Au2Tl3Ga (Fmm2)

Au2Tl3Ga was derived from AuTl2 (I4/mcm) by replacing 25% of the Tl by Ga in an ordered pattern.

How was it computed?
GPAW relaxed the cell in PBE, with GPAW's PBE PAW data sets, plane waves to 550 eV, Gaussian smearing of 0.1 eV. A copy was also relaxed with the machine-learned potential PET-OMAD-S.

Computing times, on virtual CPUs of a shared server
Method | k-points | One run
PBE (GPAW) | 8×8×8 | 2.2 min on 4 CPUs
PET-OMAD-S | n/a | under 1 s on 1 CPU
One run is the wall time to compute the 6-atom cell from scratch, at fixed geometry with those k-points, plus any analysis of its bands, orbitals and charges, which differs between methods.

The density of states is a broadened average over interpolated bands, and can be 20% or more from the value at the Fermi level itself.

What does the calculation predict?
Method | Formation energy (eV/atom) | Volume per atom (Å³) | Bulk modulus (GPa) | Density of states within 0.4 eV of E_F (states/eV per atom)
PBE | −0.026 | 24.98 | n/a | 0.42
PET-OMAD-S | 0.005 | 22.68 | 49 | n/a

It has no band gap in PBE.

What is known of its stability?
At 0 K, PET-OMAD-S finds no imaginary vibration in a supercell of 48 atoms.

Where are the atoms?
The crystal is orthorhombic (Fmm2). Its primitive cell in extended XYZ format, in Å:
6
Lattice="-3.2649 3.2649 2.9411 3.2649 -3.2649 2.9411 3.9027 3.9027 -2.9411" pbc="T T T"
Au 3.72 3.72 -1.471
Au 3.72 3.72 1.471
Ga 1.855 5.12 0
Tl 2.431 1.346 0
Tl 1.346 2.431 2.941
Tl 2.54 -0.725 2.941